Relaxed structures: GaSe

In GaSe, one Se atom in 16 was replaced by B, C or Nb. All runs used one cell of 32 atoms, in which the atoms and the lattice relaxed.

B substituting for Se in GaSe (P63/mmc), 1 in 16, spin-polarized, relaxed in r2SCAN+D3(BJ):
{"group": "P3m1", "cell": {"a": 7.524, "c": 15.789}, "sites": [["B", "1a", 0, 0, 0.641], ["Ga", "1a", 0, 0, 0.1732], ["Ga", "1a", 0, 0, 0.3272], ["Ga", "1c", "2/3", "1/3", 0.6706], ["Ga", "1c", "2/3", "1/3", 0.824], ["Ga", "3d", 0.0002, 0.5001, 0.1742], ["Ga", "3d", 0.1542, 0.3083, 0.6641], ["Ga", "3d", 0.165, 0.3301, 0.8217], ["Ga", "3d", 0.5001, 0.0002, 0.3282], ["Se", "1a", 0, 0, 0.8987], ["Se", "1c", "2/3", "1/3", 0.1015], ["Se", "1c", "2/3", "1/3", 0.4006], ["Se", "3d", 0.0015, 0.5008, 0.8945], ["Se", "3d", 0.0024, 0.5012, 0.6031], ["Se", "3d", 0.1662, 0.3324, 0.4007], ["Se", "3d", 0.167, 0.3339, 0.1012]]}

B substituting for Se in GaSe (P63/mmc), 1 in 16, spin-polarized, relaxed in rVV10:
{"group": "P3m1", "cell": {"a": 7.702, "c": 15.789}, "sites": [["B", "1a", 0, 0, 0.6377], ["Ga", "1a", 0, 0, 0.1716], ["Ga", "1a", 0, 0, 0.3289], ["Ga", "1c", "2/3", "1/3", 0.67], ["Ga", "1c", "2/3", "1/3", 0.8268], ["Ga", "3d", 0.0001, 0.5001, 0.1725], ["Ga", "3d", 0.1523, 0.3046, 0.6613], ["Ga", "3d", 0.1651, 0.3302, 0.8228], ["Ga", "3d", 0.5003, 0.0005, 0.3296], ["Se", "1a", 0, 0, 0.9022], ["Se", "1c", "2/3", "1/3", 0.0981], ["Se", "1c", "2/3", "1/3", 0.4038], ["Se", "3d", 0.0018, 0.5009, 0.8982], ["Se", "3d", 0.002, 0.501, 0.6008], ["Se", "3d", 0.1664, 0.3327, 0.4038], ["Se", "3d", 0.1669, 0.3339, 0.0979]]}

B substituting for Se in GaSe (P63/mmc), 1 in 16, spin-polarized, relaxed in r2SCAN+D3(BJ)-ATM:
{"group": "P3m1", "cell": {"a": 7.531, "c": 15.873}, "sites": [["B", "1a", 0, 0, 0.6416], ["Ga", "1a", 0, 0, 0.1736], ["Ga", "1a", 0, 0, 0.3269], ["Ga", "1c", "2/3", "1/3", 0.6709], ["Ga", "1c", "2/3", "1/3", 0.8236], ["Ga", "3d", 0.0002, 0.5001, 0.1745], ["Ga", "3d", 0.1542, 0.3084, 0.6645], ["Ga", "3d", 0.165, 0.33, 0.8215], ["Ga", "3d", 0.5001, 0.0002, 0.3278], ["Se", "1a", 0, 0, 0.8981], ["Se", "1c", "2/3", "1/3", 0.1022], ["Se", "1c", "2/3", "1/3", 0.3999], ["Se", "3d", 0.0015, 0.5007, 0.8938], ["Se", "3d", 0.0025, 0.5013, 0.6038], ["Se", "3d", 0.1662, 0.3325, 0.3999], ["Se", "3d", 0.1669, 0.3339, 0.1019]]}

C substituting for Se in GaSe (P63/mmc), 1 in 16, relaxed in r2SCAN+D3(BJ):
{"group": "P3m1", "cell": {"a": 7.467, "c": 15.83}, "sites": [["C", "1a", 0, 0, 0.6385], ["Ga", "1a", 0, 0, 0.1743], ["Ga", "1a", 0, 0, 0.3275], ["Ga", "1c", "2/3", "1/3", 0.6697], ["Ga", "1c", "2/3", "1/3", 0.8224], ["Ga", "3d", 0.0001, 0.5, 0.3287], ["Ga", "3d", 0.0003, 0.5002, 0.1751], ["Ga", "3d", 0.1485, 0.297, 0.6648], ["Ga", "3d", 0.1642, 0.3284, 0.8212], ["Se", "1a", 0, 0, 0.8987], ["Se", "1c", "2/3", "1/3", 0.1017], ["Se", "1c", "2/3", "1/3", 0.4016], ["Se", "3d", 0.0016, 0.5008, 0.8938], ["Se", "3d", 0.0024, 0.5012, 0.6018], ["Se", "3d", 0.166, 0.3319, 0.4018], ["Se", "3d", 0.1669, 0.3338, 0.1014]]}

C substituting for Se in GaSe (P63/mmc), 1 in 16, relaxed in rVV10:
{"group": "P3m1", "cell": {"a": 7.637, "c": 15.852}, "sites": [["C", "1a", 0, 0, 0.6356], ["Ga", "1a", 0, 0, 0.1728], ["Ga", "1a", 0, 0, 0.3289], ["Ga", "1c", "2/3", "1/3", 0.6688], ["Ga", "1c", "2/3", "1/3", 0.8244], ["Ga", "3d", 0.0001, 0.5, 0.3299], ["Ga", "3d", 0.0005, 0.5002, 0.1736], ["Ga", "3d", 0.1473, 0.2947, 0.663], ["Ga", "3d", 0.1643, 0.3287, 0.8225], ["Se", "1a", 0, 0, 0.9018], ["Se", "1c", "2/3", "1/3", 0.0986], ["Se", "1c", "2/3", "1/3", 0.4043], ["Se", "3d", 0.0016, 0.5008, 0.8973], ["Se", "3d", 0.0021, 0.501, 0.5991], ["Se", "3d", 0.1659, 0.3318, 0.4048], ["Se", "3d", 0.1669, 0.3338, 0.0982]]}

C substituting for Se in GaSe (P63/mmc), 1 in 16, relaxed in r2SCAN+D3(BJ)-ATM:
{"group": "P3m1", "cell": {"a": 7.474, "c": 15.912}, "sites": [["C", "1a", 0, 0, 0.6392], ["Ga", "1a", 0, 0, 0.1746], ["Ga", "1a", 0, 0, 0.3272], ["Ga", "1c", "2/3", "1/3", 0.67], ["Ga", "1c", "2/3", "1/3", 0.822], ["Ga", "3d", 0, 0.5, 0.3283], ["Ga", "3d", 0.0003, 0.5002, 0.1754], ["Ga", "3d", 0.1485, 0.297, 0.6652], ["Ga", "3d", 0.1642, 0.3283, 0.821], ["Se", "1a", 0, 0, 0.898], ["Se", "1c", "2/3", "1/3", 0.1024], ["Se", "1c", "2/3", "1/3", 0.4008], ["Se", "3d", 0.0015, 0.5007, 0.8931], ["Se", "3d", 0.0024, 0.5012, 0.6025], ["Se", "3d", 0.166, 0.332, 0.401], ["Se", "3d", 0.1669, 0.3338, 0.1021]]}

Nb substituting for Se in GaSe (P63/mmc), 1 in 16, spin-polarized, relaxed in r2SCAN+D3(BJ):
{"group": "P3m1", "cell": {"a": 7.495, "c": 15.466}, "sites": [["Ga", "1a", 0, 0, 0.1715], ["Ga", "1a", 0, 0, 0.3271], ["Ga", "1c", "2/3", "1/3", 0.6683], ["Ga", "1c", "2/3", "1/3", 0.8238], ["Ga", "3d", 0.0026, 0.5013, 0.1817], ["Ga", "3d", 0.1425, 0.2851, 0.6623], ["Ga", "3d", 0.1624, 0.3247, 0.8198], ["Ga", "3d", 0.5034, 0.0068, 0.3398], ["Nb", "1a", 0, 0, 0.5354], ["Se", "1a", 0, 0, 0.9034], ["Se", "1c", "2/3", "1/3", 0.1093], ["Se", "1c", "2/3", "1/3", 0.4161], ["Se", "3d", 0.0012, 0.5006, 0.5989], ["Se", "3d", 0.0035, 0.5018, 0.8947], ["Se", "3d", 0.1611, 0.3223, 0.4133], ["Se", "3d", 0.1694, 0.3387, 0.1045]]}

Nb substituting for Se in GaSe (P63/mmc), 1 in 16, spin-polarized, relaxed in rVV10:
{"group": "P3m1", "cell": {"a": 7.694, "c": 15.525}, "sites": [["Ga", "1a", 0, 0, 0.1667], ["Ga", "1a", 0, 0, 0.3252], ["Ga", "1c", "2/3", "1/3", 0.6691], ["Ga", "1c", "2/3", "1/3", 0.8272], ["Ga", "3d", 0.0025, 0.5012, 0.1789], ["Ga", "3d", 0.1419, 0.2838, 0.6616], ["Ga", "3d", 0.1628, 0.3255, 0.822], ["Ga", "3d", 0.504, 0.008, 0.3402], ["Nb", "1a", 0, 0, 0.5339], ["Se", "1a", 0, 0, 0.9068], ["Se", "1c", "2/3", "1/3", 0.1052], ["Se", "1c", "2/3", "1/3", 0.4183], ["Se", "3d", 0.0006, 0.5003, 0.5988], ["Se", "3d", 0.0037, 0.5018, 0.8988], ["Se", "3d", 0.1599, 0.3198, 0.4153], ["Se", "3d", 0.1697, 0.3394, 0.1001]]}

Nb substituting for Se in GaSe (P63/mmc), 1 in 16, spin-polarized, relaxed in r2SCAN+D3(BJ)-ATM:
{"group": "P3m1", "cell": {"a": 7.505, "c": 15.515}, "sites": [["Ga", "1a", 0, 0, 0.1722], ["Ga", "1a", 0, 0, 0.3274], ["Ga", "1c", "2/3", "1/3", 0.6681], ["Ga", "1c", "2/3", "1/3", 0.8232], ["Ga", "3d", 0.0027, 0.5014, 0.1823], ["Ga", "3d", 0.1427, 0.2854, 0.662], ["Ga", "3d", 0.1624, 0.3248, 0.8193], ["Ga", "3d", 0.5033, 0.0066, 0.34], ["Nb", "1a", 0, 0, 0.5357], ["Se", "1a", 0, 0, 0.9025], ["Se", "1c", "2/3", "1/3", 0.1102], ["Se", "1c", "2/3", "1/3", 0.4158], ["Se", "3d", 0.001, 0.5005, 0.599], ["Se", "3d", 0.0036, 0.5018, 0.8939], ["Se", "3d", 0.1611, 0.3221, 0.4133], ["Se", "3d", 0.1693, 0.3386, 0.1053]]}
